Cubic AlNb3 from first principles

AlNb3 was modelled from TaW3 (Fm-3m) by replacing Ta by Al, then replacing W by Nb.

Structure relaxed by PBEsol in the program VASP. Relaxed separately: the machine-learned potential PET-MAD-S 1.6 and LDA (Quantum ESPRESSO).

Computing times, on virtual CPUs of a shared server
Method | k-points | One run
PBEsol (VASP) | 11×11×11 | not given
LDA (Quantum ESPRESSO) | 11×11×11 | 88 s on 1 CPU
r2SCAN (GPAW) | 11×11×11 | not given
PET-MAD-S 1.6 | n/a | under 1 s on 1 CPU
One run is the wall time to compute the 4-atom cell from scratch, at fixed geometry with those k-points, plus any analysis of its bands, orbitals and charges, which differs between methods.

The crystal is cubic (Fm-3m). Its primitive cell in extended XYZ format, in Å:
4
Lattice="0 3.2444 3.2444 3.2444 0 3.2444 3.2444 3.2444 0" pbc="T T T"
Al 0 0 0
Nb 1.622 1.622 1.622
Nb 4.867 4.867 4.867
Nb 3.244 3.244 3.244

Property | Method and value
Formation energy (eV/atom) | PBEsol gives −0.073, PET-MAD-S 1.6 gives −0.137, LDA gives −0.065
Volume per atom (Å³) | PBEsol gives 17.08, PET-MAD-S 1.6 gives 17.47, LDA gives 16.73
Bulk modulus (GPa) | PBEsol gives 171, PET-MAD-S 1.6 gives 141
Shear modulus (GPa) | PBEsol gives 7, PET-MAD-S 1.6 gives 23
Highest TO phonon at Γ (cm⁻¹) | PBEsol gives 307, PET-MAD-S 1.6 gives 299

It has no band gap in PBEsol.

A sample of this composition has been made, with a cell that fits Pm-3n (quoted by Flükiger, 1987).

At 0 K, PBEsol finds no imaginary vibration at the zone centre.